Relaxed structures: Co4GeSi3

In Co4GeSi3, every Co atom was replaced by Ni, Ru, Ir or Pt. Each began in the structure of Co4GeSi3, and the atoms and the lattice relaxed within its symmetry.

Ir4GeSi3 (R3), relaxed in PBEsol (VASP):
{"group": "R3", "cell": {"a": 6.717, "c": 8.306}, "sites": [["Ge", "3a", 0, 0, 0.6597], ["Ir", "3a", 0, 0, 0.3287], ["Ir", "9b", 0.1102, 0.7193, 0.5578], ["Si", "9b", 0.0476, 0.2729, 0.1127]]}

Ir4GeSi3 (R3), held on the lattice of Co4GeSi3, relaxed in PBEsol (VASP):
{"group": "R3", "cell": {"a": 6.256, "c": 7.713}, "sites": [["Ge", "3a", 0, 0, 0.6553], ["Ir", "3a", 0, 0, 0.3355], ["Ir", "9b", 0.1066, 0.7125, 0.5555], ["Si", "9b", 0.0419, 0.2705, 0.1142]]}
